TaIr7 (Fm-3m)

This crystal was derived from VIr7 (Fm-3m) by replacing V by Ta.

Our DFT code relaxed the cell in r2SCAN, with our DFT code's soft PAW datasets, plane waves to 500 eV, Gaussian smearing of 0.1 eV. A copy was also relaxed with the hybrid HSE06 (our DFT code) and PBEsol (our DFT code).

Computing times, on virtual CPUs of a shared AMD EPYC server
Method | k-points | One run
r2SCAN (our DFT code) | 8×8×8 | 26 s on 1 CPU
PBEsol (our DFT code) | 8×8×8 | 15 s on 1 CPU
rSCAN (VASP) | 8×8×8 | not given
HSE06 (our DFT code) | 7×7×7 | 29 s on 8 CPUs
HSEsol (our DFT code) | 7×7×7 | 35 s on 6 CPUs
One run is the wall time to compute the 8-atom cell from scratch, at fixed geometry with those k-points, plus any analysis of its bands, orbitals and charges, which differs between methods.

The resistivity is only the part that phonons cause in a perfect, ordered crystal, by the Boltzmann equation with harmonic phonons and no thermal expansion. In tests, half of 74 compounds measured 1.1 to 2 times r2SCAN's value, or 1.2 to 2.1 times PBEsol's, in part from their defects. A quarter measured more, carbides often several times as much, and a few about a third less than was computed. Spin-orbit coupling is left out, and can matter with Ir or Ta: in tests with Ta, W, Re, Ir and Pt, leaving it out put the resistivity 4 to 36% low. HSE06 tends to make a metal's bands too wide and its moments too large, so a GGA is often nearer to measurement. The density of states is a broadened average over interpolated bands, and can be 20% or more from the value at the Fermi level itself.

Formation energy (eV/atom): r2SCAN gives −0.317, HSE06 gives −0.363, PBEsol gives −0.295
Volume per atom (Å³): r2SCAN gives 14.52, HSE06 gives 14.33, PBEsol gives 14.35
Resistivity from phonons at 300 K (mean over directions), in μΩ cm: r2SCAN gives 11.07, PBEsol gives 9.69
Bulk modulus (GPa): HSE06 gives 377, PBEsol gives 368
Density of states at E_F (states/eV per atom): r2SCAN gives 0.76, HSE06 gives 0.63, PBEsol gives 0.78

It has no band gap in r2SCAN, and the states at the Fermi level are mainly Ir d. It has none in HSE06 or HSEsol either.

At 0 K, r2SCAN finds no imaginary vibration in a supercell of 64 atoms.

{"space_group": "Fm-3m (No. 225)", "abc_angstrom": [7.745, 7.745, 7.745], "angles": [90, 90, 90], "sites": [["Ta", "4a", 0, 0, 0], ["Ir", "4b", 0, 0, 0.5], ["Ir", "24d", 0, 0.25, 0.25]]}